Computed properties of Nb4Pd7Pt5 (Cm)

This crystal was built from NbPt3 (Pmmn) by replacing 58.3% of the Pt by Pd in an ordered pattern.

How was it computed?
The geometry is from r2SCAN (VASP, 450 eV cutoff) under symmetry constraints. Values from PBEsol (VASP) and the machine-learned potential PET-OMat-S follow a separate relaxation.

Computing times, on virtual CPUs of a shared Intel Xeon server
Method | k-points | One run
r2SCAN (VASP) | 6×6×6 | 2.7 min on 16 CPUs
PBEsol (VASP) | 6×6×6 | 3.1 min on 8 CPUs
r2SCAN+rVV10 (VASP) | 6×6×6 | 4.5 min on 16 CPUs
PET-OMat-S | n/a | under 1 s on 1 CPU
One run is the wall time to compute the 16-atom cell from scratch, at fixed geometry with those k-points, plus any analysis of its bands, orbitals and charges, which differs between methods.

The density of states is a broadened average over interpolated bands, and can be 20% or more from the value at the Fermi level itself.

Where are the atoms?
The crystal is monoclinic (Cm). Its primitive cell in extended XYZ format, in Å:
16
Lattice="-4.5756 0.0011 -4.8735 4.5756 0.0011 -4.8735 4.5756 -5.5449 0.0013" pbc="T T T"
Nb 2.288 -2.783 -4.091
Nb 2.288 -2.767 -8.964
Nb -0.014 -0.004 -5.643
Nb 0.014 -0.005 -0.77
Pt 2.288 -5.53 -4.097
Pt 0.005 -1.392 -3.262
Pt -0.005 -1.391 -8.136
Pt 2.288 -4.165 -1.597
Pt 2.288 -4.151 -6.496
Pd 6.863 -5.534 -4.085
Pd 4.575 -2.76 -5.668
Pd 0.001 -2.76 -5.668
Pd 2.288 -1.396 -1.649
Pd 2.288 -1.383 -6.501
Pd 4.571 -4.16 -8.106
Pd 4.58 -4.161 -3.232

What does the calculation predict?
Formation energy (eV/atom): r2SCAN gives −0.601, PBEsol gives −0.594, PET-OMat-S gives −0.560
Volume per atom (Å³): r2SCAN gives 15.46, PBEsol gives 15.11, PET-OMat-S gives 15.77
Bulk modulus (GPa): PET-OMat-S gives 219
Density of states within 0.4 eV of E_F (states/eV per atom): r2SCAN gives 0.51, PBEsol gives 0.54

It has no band gap in r2SCAN, and the states at the Fermi level are mainly Nb d, Pd d and Pt d.

What is known of its stability?
At 0 K, PET-OMat-S finds no imaginary vibration in a supercell of 64 atoms. Its r2SCAN energy of mixing from NbPt3 and NbPd3 in the Pmmn structure is −36 meV/atom.